Relaxed structures: Sn2Ge5Si

In Sn2Ge5Si, one Sn atom in 8 (next to 3 Ge and 1 Si) was replaced by As, In or Sb. All runs used one cell of 32 atoms, in which the atoms and the lattice relaxed.

As substituting for Sn (next to 3 Ge and 1 Si) in Sn2Ge5Si (P3m1), 1 in 8, relaxed in PBEsol (GPAW):
{"group": "P3m1", "cell": {"a": 8.279, "c": 13.516}, "sites": [["As", "1a", 0, 0, 0.084], ["Ge", "1a", 0, 0, 0.4216], ["Ge", "1a", 0, 0, 0.602], ["Ge", "1b", "1/3", "2/3", 0.6569], ["Ge", "1b", "1/3", "2/3", 0.8409], ["Ge", "1c", "2/3", "1/3", 0.1579], ["Ge", "3d", 0.0007, 0.5003, 0.6019], ["Ge", "3d", 0.0014, 0.5007, 0.4197], ["Ge", "3d", 0.1634, 0.3269, 0.1515], ["Ge", "3d", 0.332, 0.166, 0.6575], ["Ge", "3d", 0.3328, 0.1664, 0.8428], ["Si", "1a", 0, 0, 0.9008], ["Si", "3d", 0.5001, 0.0002, 0.8917], ["Sn", "1c", "2/3", "1/3", 0.352], ["Sn", "3d", 0.1653, 0.3306, 0.3483], ["Sn", "3d", 0.5025, 0.005, 0.0813]]}

In substituting for Sn (next to 3 Ge and 1 Si) in Sn2Ge5Si (P3m1), 1 in 8, relaxed in PBEsol (GPAW):
{"group": "P3m1", "cell": {"a": 8.266, "c": 13.646}, "sites": [["Ge", "1a", 0, 0, 0.4218], ["Ge", "1a", 0, 0, 0.6017], ["Ge", "1b", "1/3", "2/3", 0.6573], ["Ge", "1b", "1/3", "2/3", 0.8405], ["Ge", "1c", "2/3", "1/3", 0.1542], ["Ge", "3d", 0.1633, 0.3267, 0.1571], ["Ge", "3d", 0.3329, 0.1665, 0.8399], ["Ge", "3d", 0.3343, 0.1671, 0.6573], ["Ge", "3d", 0.5001, 0.0003, 0.6012], ["Ge", "3d", 0.5004, 0.0009, 0.4218], ["In", "1a", 0, 0, 0.0774], ["Si", "1a", 0, 0, 0.891], ["Si", "3d", 0.5001, 0.0001, 0.8933], ["Sn", "1c", "2/3", "1/3", 0.3472], ["Sn", "3d", 0.0044, 0.5022, 0.0841], ["Sn", "3d", 0.1674, 0.3348, 0.3483]]}

Sb substituting for Sn (next to 3 Ge and 1 Si) in Sn2Ge5Si (P3m1), 1 in 8, relaxed in PBEsol (GPAW):
{"group": "P3m1", "cell": {"a": 8.31, "c": 13.591}, "sites": [["Ge", "1a", 0, 0, 0.4211], ["Ge", "1a", 0, 0, 0.6016], ["Ge", "1b", "1/3", "2/3", 0.6563], ["Ge", "1b", "1/3", "2/3", 0.8401], ["Ge", "1c", "2/3", "1/3", 0.1573], ["Ge", "3d", 0, 0.5, 0.602], ["Ge", "3d", 0.1705, 0.3411, 0.1559], ["Ge", "3d", 0.3332, 0.1666, 0.6566], ["Ge", "3d", 0.335, 0.1675, 0.8406], ["Ge", "3d", 0.5002, 0.0003, 0.4212], ["Sb", "1a", 0, 0, 0.0846], ["Si", "1a", 0, 0, 0.8911], ["Si", "3d", 0.0004, 0.5002, 0.8909], ["Sn", "1c", "2/3", "1/3", 0.3513], ["Sn", "3d", 0.1665, 0.333, 0.3512], ["Sn", "3d", 0.5026, 0.0051, 0.0804]]}
